Relaxed structures: InAlAsSb

One point defect at a time was put into InAlAsSb: Sb vacancy; Al interstitial. The perfect cell has 32 atoms. Its lattice was held, and the atoms relaxed.

A neutral Sb vacancy in InAlAsSb (Pmm2), 32-atom cell, relaxed in PBE (VASP):
{"group": "Fmm2", "cell": {"a": 17.416, "b": 17.602, "c": 12.382}, "sites": [["Al", "8c", 0, 0.128, 0.8696], ["Al", "8c", 0, 0.1338, 0.3507], ["Al", "16e", 0.2496, 0.1218, 0.3689], ["As", "16e", 0.1238, 0.1216, 0.7625], ["As", "16e", 0.1268, 0.1239, 0.2566], ["In", "8d", 0.0881, 0, 0.6299], ["In", "8d", 0.1322, 0, 0.1277], ["In", "16e", 0.1271, 0.2459, 0.6375], ["Sb", "4a", 0, 0, 0.9909], ["Sb", "8b", 0.25, 0.25, 0.488], ["Sb", "8c", 0, 0.2458, 0.4952], ["Sb", "8d", 0.2309, 0, 0.4973]]}

A neutral Al interstitial in InAlAsSb (Pmm2), 32-atom cell, relaxed in PBE (VASP):
{"group": "Fmm2", "cell": {"a": 17.416, "b": 17.602, "c": 12.382}, "sites": [["Al", "4a", 0, 0, 0.2603], ["Al", "4a", 0, 0, 0.4854], ["Al", "4a", 0, 0, 0.9912], ["Al", "8b", 0.25, 0.25, 0.4921], ["Al", "8c", 0, 0.2475, 0.487], ["Al", "8d", 0.2412, 0, 0.991], ["As", "8d", 0.121, 0, 0.8824], ["As", "8d", 0.1326, 0, 0.389], ["As", "16e", 0.1255, 0.2474, 0.8853], ["In", "16e", 0.1241, 0.1241, 0.7571], ["In", "16e", 0.1294, 0.1283, 0.2626], ["Sb", "8c", 0, 0.1239, 0.6111], ["Sb", "8c", 0, 0.1274, 0.116], ["Sb", "16e", 0.2497, 0.1247, 0.6137]]}
